Relaxed structures: GeSi5N8

Biaxial strain was applied to GeSi5N8 in the (001) plane. Positive strain is tensile. Indices refer to the conventional cell of the ordered crystal (Pm). On the hexagonal axes of the simpler crystal in which Si and Ge aren't told apart, (001) is of the type {10-10}. The atoms and the rest of the lattice relaxed, so that the only stress is the imposed one.

GeSi5N8 (Pm), -3% biaxial strain in the (001) plane, relaxed in PBE (VASP):
{"group": "Pm", "cell": {"a": 7.486, "b": 2.866, "c": 7.815, "beta": 118.59}, "sites": [["Ge", "1a", 0.2289, 0, 0.8293], ["N", "1a", 0.3335, 0, 0.3104], ["N", "1a", 0.3403, 0, 0.6661], ["N", "1a", 0.7033, 0, 0.0267], ["N", "1a", 0.96, 0, 0.646], ["N", "1b", 0.0297, 0.5, 0.3344], ["N", "1b", 0.2923, 0.5, 0.9861], ["N", "1b", 0.6632, 0.5, 0.3262], ["N", "1b", 0.6786, 0.5, 0.7017], ["Si", "1a", 0.1762, 0, 0.416], ["Si", "1a", 0.6027, 0, 0.7716], ["Si", "1b", 0.4038, 0.5, 0.2367], ["Si", "1b", 0.7697, 0.5, 0.1718], ["Si", "1b", 0.8179, 0.5, 0.5769]]}

GeSi5N8 (Pm), -4.5% biaxial strain in the (001) plane, relaxed in PBE (VASP):
{"group": "Pm", "cell": {"a": 7.371, "b": 2.822, "c": 7.848, "beta": 117.95}, "sites": [["Ge", "1a", 0.3967, 0, 0.1696], ["N", "1a", 0.0192, 0, 0.6855], ["N", "1a", 0.3225, 0, 0.3609], ["N", "1a", 0.6727, 0, 0.3306], ["N", "1a", 0.6801, 0, 0.9749], ["N", "1b", 0.2983, 0.5, 0.0123], ["N", "1b", 0.3385, 0.5, 0.6772], ["N", "1b", 0.6922, 0.5, 0.663], ["N", "1b", 0.9812, 0.5, 0.2984], ["Si", "1a", 0.7547, 0, 0.5778], ["Si", "1a", 0.8333, 0, 0.2269], ["Si", "1b", 0.1645, 0.5, 0.7641], ["Si", "1b", 0.2462, 0.5, 0.4297], ["Si", "1b", 0.6, 0.5, 0.8293]]}

GeSi5N8 (Pm), -4.5% biaxial strain in the (001) plane, other dimensions held, relaxed in PBE (VASP):
{"group": "Pm", "cell": {"a": 7.371, "b": 2.822, "c": 7.657, "beta": 118.67}, "sites": [["Ge", "1a", 0.2312, 0, 0.8331], ["N", "1a", 0.3376, 0, 0.3191], ["N", "1a", 0.3411, 0, 0.668], ["N", "1a", 0.6999, 0, 0.023], ["N", "1a", 0.9641, 0, 0.6417], ["N", "1b", 0.0271, 0.5, 0.3308], ["N", "1b", 0.2855, 0.5, 0.9896], ["N", "1b", 0.6623, 0.5, 0.324], ["N", "1b", 0.6822, 0.5, 0.7005], ["Si", "1a", 0.1732, 0, 0.4174], ["Si", "1a", 0.6033, 0, 0.768], ["Si", "1b", 0.4041, 0.5, 0.2419], ["Si", "1b", 0.767, 0.5, 0.1681], ["Si", "1b", 0.8212, 0.5, 0.5748]]}
